Computed properties of Ag4CuNiAl2Te8 (C2)

This crystal was derived from Ag2CuAlSe4 (I-4) by replacing Se by Te, then replacing 50% of the Cu by Ni in an ordered pattern.

We optimised the atoms and lattice with plane-wave PBEsol in VASP, keeping the symmetry. For comparison we relaxed it with the machine-learned potential PET-OMat-S.

Computing times, on virtual CPUs of a shared Intel Xeon server
Method | k-points | One run
PBEsol (VASP) | 4×4×4 | not given
r2SCAN (VASP) | 4×4×4 | not given
PET-OMat-S | n/a | under 1 s on 1 CPU
PBEsol+DMFT (w2dynamics) | 6×6×4 | 19 min on 16 CPUs
One run is the wall time to compute the 16-atom cell from scratch, at fixed geometry with those k-points, plus any analysis of its bands, orbitals and charges, which differs between methods. DMFT's k-points and times are for primitive cells, which can have fewer atoms, and one run covers its bands and all the iterations of its loop.

The properties listed below are for a state with no moment on Ni. The density of states is a broadened average over interpolated bands, and can be 20% or more from the value at the Fermi level itself.

The crystal is monoclinic (C2). Its primitive cell in extended XYZ format, in Å:
16
Lattice="-6.0172 0.006 4.3171 -6.0172 -0.006 -4.3171 0 -8.6477 -0.0121" pbc="T T T"
Al -3.011 -6.504 -2.143
Al -3.011 -2.144 2.131
Ni -6.018 0 0
Cu -0.005 -4.324 -0.006
Te -4.595 -8.617 -2.003
Te -4.548 -4.267 2.269
Te -1.451 -6.382 -0.047
Te -7.453 -1.985 -0.059
Te -4.548 -4.381 -2.281
Te -4.595 -0.03 1.991
Te -7.453 -6.663 0.047
Te -1.451 -2.266 0.035
Ag -12.015 0 0
Ag -6.038 -4.324 -0.006
Ag -9.025 -6.486 -2.155
Ag -9.025 -2.162 2.143

Property | PBEsol | PET-OMat-S
Formation energy (eV/atom) | −0.109 | −0.175
Volume per atom (Å³) | 28.08 | 29.58
Bulk modulus (GPa) | n/a | 45
Density of states within 0.4 eV of E_F (states/eV per atom) | 0.58 | n/a

It has no band gap in PBEsol, and the states at the Fermi level are mainly Te p and Ni d. Dynamical mean-field theory (PBEsol+DMFT in w2dynamics; U = 8.5 eV and J = 0.93 eV on Ni d; a static U of 2 eV on Te p) describes the paramagnet at 600 K. Such results depend on U and J, and some true Mott insulators stay metals. The paramagnet is a Fermi liquid. It has a mass enhancement of 1.2 and no large unscreened d moment.

At 0 K, PET-OMat-S finds no imaginary vibration at the zone centre.